Relaxed structures: NbNi2Cu3Al2

In NbNi2Cu3Al2, every Cu atom was replaced by Rh, Ag or Pt. Each began in the structure of NbNi2Cu3Al2, and the atoms and the lattice relaxed within its symmetry.

NbNi2Rh3Al2 (P3m1), relaxed in PBEsol (VASP):
{"group": "P3m1", "cell": {"a": 4.039, "c": 7.792}, "sites": [["Al", "1a", 0, 0, 0.4342], ["Al", "1b", "1/3", "2/3", 0.7006], ["Nb", "1a", 0, 0, 0.0676], ["Ni", "1a", 0, 0, 0.7479], ["Ni", "1c", "2/3", "1/3", 0.2316], ["Rh", "1b", "1/3", "2/3", 0.3401], ["Rh", "1c", "2/3", "1/3", 0.565], ["Rh", "1c", "2/3", "1/3", 0.9131]]}

NbNi2Ag3Al2 (P3m1), relaxed in PBEsol (VASP):
{"group": "P3m1", "cell": {"a": 4.207, "c": 7.899}, "sites": [["Ag", "1b", "1/3", "2/3", 0.3109], ["Ag", "1c", "2/3", "1/3", 0.5551], ["Ag", "1c", "2/3", "1/3", 0.8976], ["Al", "1a", 0, 0, 0.4319], ["Al", "1b", "1/3", "2/3", 0.7596], ["Nb", "1a", 0, 0, 0.0863], ["Ni", "1a", 0, 0, 0.7453], ["Ni", "1c", "2/3", "1/3", 0.2133]]}

NbNi2Pt3Al2 (P3m1), relaxed in PBEsol (VASP):
{"group": "P3m1", "cell": {"a": 4.095, "c": 7.843}, "sites": [["Al", "1a", 0, 0, 0.4333], ["Al", "1b", "1/3", "2/3", 0.7413], ["Nb", "1a", 0, 0, 0.0748], ["Ni", "1a", 0, 0, 0.7429], ["Ni", "1c", "2/3", "1/3", 0.216], ["Pt", "1b", "1/3", "2/3", 0.3325], ["Pt", "1c", "2/3", "1/3", 0.5565], ["Pt", "1c", "2/3", "1/3", 0.9028]]}

NbNi2Rh3Al2 (P3m1), held on the lattice of NbNi2Cu3Al2, relaxed in r2SCAN (VASP):
{"group": "P3m1", "cell": {"a": 4.024, "c": 7.54}, "sites": [["Al", "1a", 0, 0, 0.4332], ["Al", "1b", "1/3", "2/3", 0.7022], ["Nb", "1a", 0, 0, 0.0682], ["Ni", "1a", 0, 0, 0.7453], ["Ni", "1c", "2/3", "1/3", 0.2339], ["Rh", "1b", "1/3", "2/3", 0.3407], ["Rh", "1c", "2/3", "1/3", 0.5639], ["Rh", "1c", "2/3", "1/3", 0.9126]]}

NbNi2Rh3Al2 (P3m1), held on the lattice of NbNi2Cu3Al2, relaxed in PBEsol (VASP):
{"group": "P3m1", "cell": {"a": 4.017, "c": 7.51}, "sites": [["Al", "1a", 0, 0, 0.4328], ["Al", "1b", "1/3", "2/3", 0.7081], ["Nb", "1a", 0, 0, 0.0684], ["Ni", "1a", 0, 0, 0.7451], ["Ni", "1c", "2/3", "1/3", 0.2335], ["Rh", "1b", "1/3", "2/3", 0.3369], ["Rh", "1c", "2/3", "1/3", 0.5634], ["Rh", "1c", "2/3", "1/3", 0.9118]]}
